Trigonal Nb4MoCN4 from first principles

Nb4MoCN4 was built from Nb4CrCN4 (R3m; itself made from NbN by substitution) by replacing Cr by Mo.

We optimised the atoms and lattice with plane-wave PBE, keeping the symmetry. For comparison we relaxed it with the machine-learned potential PET-OMat-S.

Computing times, on virtual CPUs of a shared Intel Xeon (Granite Rapids) server
Method | k-points | One run
PBE | 11×11×11 | 4.3 min on 1 CPU
HSE06 | 6×6×6 | 3.1 min on 4 CPUs
PET-OMat-S | n/a | under 1 s on 1 CPU
One run is the wall time to compute the 10-atom cell from scratch, at fixed geometry with those k-points, plus any analysis of its bands, orbitals and charges, which differs between methods.

A machine-learned potential finds that this structure, once disturbed, distorts and gains at least 57 meV per atom. The density of states is a broadened average over interpolated bands, and can be 20% or more from the value at the Fermi level itself. The formation energy's elemental references include diamond-cubic C.

data_Nb4MoCN4
_symmetry_space_group_name_H-M 'R3m'
_symmetry_Int_Tables_number 160
_cell_length_a 3.139
_cell_length_b 3.139
_cell_length_c 37.985
_cell_angle_alpha 90
_cell_angle_beta 90
_cell_angle_gamma 120
loop_
_atom_site_label
_atom_site_fract_x
_atom_site_fract_y
_atom_site_fract_z
C1 0 0 0.4008
N1 0 0 0.9987
N2 0 0 0.8022
N3 0 0 0.2004
N4 0 0 0.598
Mo1 0 0 0.5018
Nb1 0 0 0.702
Nb2 0 0 0.0993
Nb3 0 0 0.8993
Nb4 0 0 0.2977

Property | PBE | PET-OMat-S
Formation energy (eV/atom) | −0.719 | −0.695
Volume per atom (Å³) | 10.80 | 11.03
Bulk modulus (GPa) | n/a | 235
Density of states at E_F (states/eV per atom) | 0.46 | n/a

It has no band gap in PBE, and the states at the Fermi level are mainly Nb d and Mo d.

At 0 K, PET-OMat-S finds it unstable, with imaginary vibration in a supercell of 40 atoms (down to 229i cm⁻¹).